Relaxed structures: MgCd2S2Te

Hydrostatic pressure was applied to MgCd2S2Te. The atoms and the lattice relaxed at each pressure.

MgCd2S2Te (P3m1), relaxed in AM05 (VASP):
{"group": "P3m1", "cell": {"a": 4.252, "c": 10.49}, "sites": [["Cd", "1a", 0, 0, 0.9769], ["Cd", "1c", "2/3", "1/3", 0.6635], ["Mg", "1b", "1/3", "2/3", 0.36], ["S", "1a", 0, 0, 0.7363], ["S", "1c", "2/3", "1/3", 0.4202], ["Te", "1b", "1/3", "2/3", 0.0931]]}

MgCd2S2Te (P3m1), relaxed in mBEEF (VASP):
{"group": "P3m1", "cell": {"a": 4.268, "c": 10.566}, "sites": [["Cd", "1a", 0, 0, 0.9798], ["Cd", "1c", "2/3", "1/3", 0.6621], ["Mg", "1b", "1/3", "2/3", 0.3582], ["S", "1a", 0, 0, 0.7376], ["S", "1c", "2/3", "1/3", 0.4183], ["Te", "1b", "1/3", "2/3", 0.0939]]}

MgCd2S2Te (P3m1), relaxed in HISS (our DFT code):
{"group": "P3m1", "cell": {"a": 4.247, "c": 10.501}, "sites": [["Cd", "1a", 0, 0, 0.9768], ["Cd", "1c", "2/3", "1/3", 0.6635], ["Mg", "1b", "1/3", "2/3", 0.3593], ["S", "1a", 0, 0, 0.7363], ["S", "1c", "2/3", "1/3", 0.4207], ["Te", "1b", "1/3", "2/3", 0.0933]]}

MgCd2S2Te (P3m1), at 1.5 GPa, relaxed in HSE06 (our DFT code):
{"group": "P3m1", "cell": {"a": 4.224, "c": 10.453}, "sites": [["Cd", "1a", 0, 0, 0.9767], ["Cd", "1c", "2/3", "1/3", 0.6628], ["Mg", "1b", "1/3", "2/3", 0.3598], ["S", "1a", 0, 0, 0.736], ["S", "1c", "2/3", "1/3", 0.4194], ["Te", "1b", "1/3", "2/3", 0.0952]]}

MgCd2S2Te (P3m1), at 1.5 GPa, relaxed in PBEsol (our DFT code):
{"group": "P3m1", "cell": {"a": 4.196, "c": 10.342}, "sites": [["Cd", "1a", 0, 0, 0.9759], ["Cd", "1c", "2/3", "1/3", 0.6636], ["Mg", "1b", "1/3", "2/3", 0.3611], ["S", "1a", 0, 0, 0.7352], ["S", "1c", "2/3", "1/3", 0.4197], ["Te", "1b", "1/3", "2/3", 0.0945]]}

MgCd2S2Te (P3m1), at 1.5 GPa, relaxed in r2SCAN (our DFT code):
{"group": "P3m1", "cell": {"a": 4.223, "c": 10.444}, "sites": [["Cd", "1a", 0, 0, 0.9763], ["Cd", "1c", "2/3", "1/3", 0.6631], ["Mg", "1b", "1/3", "2/3", 0.3603], ["S", "1a", 0, 0, 0.7356], ["S", "1c", "2/3", "1/3", 0.4194], ["Te", "1b", "1/3", "2/3", 0.0953]]}

MgCd2S2Te (P3m1), at 1.5 GPa, relaxed in AM05 (VASP):
{"group": "P3m1", "cell": {"a": 4.211, "c": 10.386}, "sites": [["Cd", "1a", 0, 0, 0.9766], ["Cd", "1c", "2/3", "1/3", 0.6632], ["Mg", "1b", "1/3", "2/3", 0.3607], ["S", "1a", 0, 0, 0.7357], ["S", "1c", "2/3", "1/3", 0.4194], ["Te", "1b", "1/3", "2/3", 0.0944]]}

MgCd2S2Te (P3m1), at 1.5 GPa, relaxed in mBEEF (VASP):
{"group": "P3m1", "cell": {"a": 4.226, "c": 10.465}, "sites": [["Cd", "1a", 0, 0, 0.9787], ["Cd", "1c", "2/3", "1/3", 0.6625], ["Mg", "1b", "1/3", "2/3", 0.3589], ["S", "1a", 0, 0, 0.737], ["S", "1c", "2/3", "1/3", 0.4182], ["Te", "1b", "1/3", "2/3", 0.0947]]}

MgCd2S2Te (P3m1), at 1.5 GPa, relaxed in HISS (our DFT code):
{"group": "P3m1", "cell": {"a": 4.209, "c": 10.409}, "sites": [["Cd", "1a", 0, 0, 0.9765], ["Cd", "1c", "2/3", "1/3", 0.6633], ["Mg", "1b", "1/3", "2/3", 0.3599], ["S", "1a", 0, 0, 0.7359], ["S", "1c", "2/3", "1/3", 0.4201], ["Te", "1b", "1/3", "2/3", 0.0944]]}

MgCd2S2Te (P3m1), at 3 GPa, relaxed in HSE06 (our DFT code):
{"group": "P3m1", "cell": {"a": 4.188, "c": 10.368}, "sites": [["Cd", "1a", 0, 0, 0.9764], ["Cd", "1c", "2/3", "1/3", 0.6625], ["Mg", "1b", "1/3", "2/3", 0.3604], ["S", "1a", 0, 0, 0.7356], ["S", "1c", "2/3", "1/3", 0.4188], ["Te", "1b", "1/3", "2/3", 0.0963]]}

MgCd2S2Te (P3m1), at 3 GPa, relaxed in PBEsol (our DFT code):
{"group": "P3m1", "cell": {"a": 4.161, "c": 10.254}, "sites": [["Cd", "1a", 0, 0, 0.9756], ["Cd", "1c", "2/3", "1/3", 0.6633], ["Mg", "1b", "1/3", "2/3", 0.3619], ["S", "1a", 0, 0, 0.7347], ["S", "1c", "2/3", "1/3", 0.4189], ["Te", "1b", "1/3", "2/3", 0.0956]]}

MgCd2S2Te (P3m1), at 3 GPa, relaxed in r2SCAN (our DFT code):
{"group": "P3m1", "cell": {"a": 4.187, "c": 10.358}, "sites": [["Cd", "1a", 0, 0, 0.976], ["Cd", "1c", "2/3", "1/3", 0.6628], ["Mg", "1b", "1/3", "2/3", 0.361], ["S", "1a", 0, 0, 0.7352], ["S", "1c", "2/3", "1/3", 0.4188], ["Te", "1b", "1/3", "2/3", 0.0963]]}

MgCd2S2Te (P3m1), at 3 GPa, relaxed in AM05 (VASP):
{"group": "P3m1", "cell": {"a": 4.175, "c": 10.294}, "sites": [["Cd", "1a", 0, 0, 0.9762], ["Cd", "1c", "2/3", "1/3", 0.663], ["Mg", "1b", "1/3", "2/3", 0.3614], ["S", "1a", 0, 0, 0.7352], ["S", "1c", "2/3", "1/3", 0.4187], ["Te", "1b", "1/3", "2/3", 0.0955]]}

MgCd2S2Te (P3m1), at 3 GPa, relaxed in mBEEF (VASP):
{"group": "P3m1", "cell": {"a": 4.189, "c": 10.376}, "sites": [["Cd", "1a", 0, 0, 0.9784], ["Cd", "1c", "2/3", "1/3", 0.6625], ["Mg", "1b", "1/3", "2/3", 0.3593], ["S", "1a", 0, 0, 0.7366], ["S", "1c", "2/3", "1/3", 0.4176], ["Te", "1b", "1/3", "2/3", 0.0954]]}

MgCd2S2Te (P3m1), at 3 GPa, relaxed in HISS (our DFT code):
{"group": "P3m1", "cell": {"a": 4.175, "c": 10.328}, "sites": [["Cd", "1a", 0, 0, 0.9762], ["Cd", "1c", "2/3", "1/3", 0.663], ["Mg", "1b", "1/3", "2/3", 0.3605], ["S", "1a", 0, 0, 0.7355], ["S", "1c", "2/3", "1/3", 0.4194], ["Te", "1b", "1/3", "2/3", 0.0954]]}

MgCd2S2Te (P3m1), at 6 GPa, relaxed in HSE06 (our DFT code):
{"group": "P3m1", "cell": {"a": 4.126, "c": 10.217}, "sites": [["Cd", "1a", 0, 0, 0.9758], ["Cd", "1c", "2/3", "1/3", 0.6619], ["Mg", "1b", "1/3", "2/3", 0.3617], ["S", "1a", 0, 0, 0.7349], ["S", "1c", "2/3", "1/3", 0.4175], ["Te", "1b", "1/3", "2/3", 0.0982]]}

MgCd2S2Te (P3m1), at 6 GPa, relaxed in PBEsol (our DFT code):
{"group": "P3m1", "cell": {"a": 4.103, "c": 10.092}, "sites": [["Cd", "1a", 0, 0, 0.9752], ["Cd", "1c", "2/3", "1/3", 0.6628], ["Mg", "1b", "1/3", "2/3", 0.3636], ["S", "1a", 0, 0, 0.7336], ["S", "1c", "2/3", "1/3", 0.4172], ["Te", "1b", "1/3", "2/3", 0.0976]]}

MgCd2S2Te (P3m1), at 6 GPa, relaxed in r2SCAN (our DFT code):
{"group": "P3m1", "cell": {"a": 4.126, "c": 10.209}, "sites": [["Cd", "1a", 0, 0, 0.9754], ["Cd", "1c", "2/3", "1/3", 0.6623], ["Mg", "1b", "1/3", "2/3", 0.3622], ["S", "1a", 0, 0, 0.7344], ["S", "1c", "2/3", "1/3", 0.4175], ["Te", "1b", "1/3", "2/3", 0.0982]]}

MgCd2S2Te (P3m1), at 6 GPa, relaxed in AM05 (VASP):
{"group": "P3m1", "cell": {"a": 4.114, "c": 10.131}, "sites": [["Cd", "1a", 0, 0, 0.9757], ["Cd", "1c", "2/3", "1/3", 0.6624], ["Mg", "1b", "1/3", "2/3", 0.3631], ["S", "1a", 0, 0, 0.7341], ["S", "1c", "2/3", "1/3", 0.4171], ["Te", "1b", "1/3", "2/3", 0.0975]]}

MgCd2S2Te (P3m1), at 6 GPa, relaxed in mBEEF (VASP):
{"group": "P3m1", "cell": {"a": 4.127, "c": 10.222}, "sites": [["Cd", "1a", 0, 0, 0.978], ["Cd", "1c", "2/3", "1/3", 0.6621], ["Mg", "1b", "1/3", "2/3", 0.3604], ["S", "1a", 0, 0, 0.736], ["S", "1c", "2/3", "1/3", 0.4166], ["Te", "1b", "1/3", "2/3", 0.0969]]}

MgCd2S2Te (P3m1), at 6 GPa, relaxed in HISS (our DFT code):
{"group": "P3m1", "cell": {"a": 4.116, "c": 10.185}, "sites": [["Cd", "1a", 0, 0, 0.9757], ["Cd", "1c", "2/3", "1/3", 0.6624], ["Mg", "1b", "1/3", "2/3", 0.3616], ["S", "1a", 0, 0, 0.7348], ["S", "1c", "2/3", "1/3", 0.4182], ["Te", "1b", "1/3", "2/3", 0.0973]]}
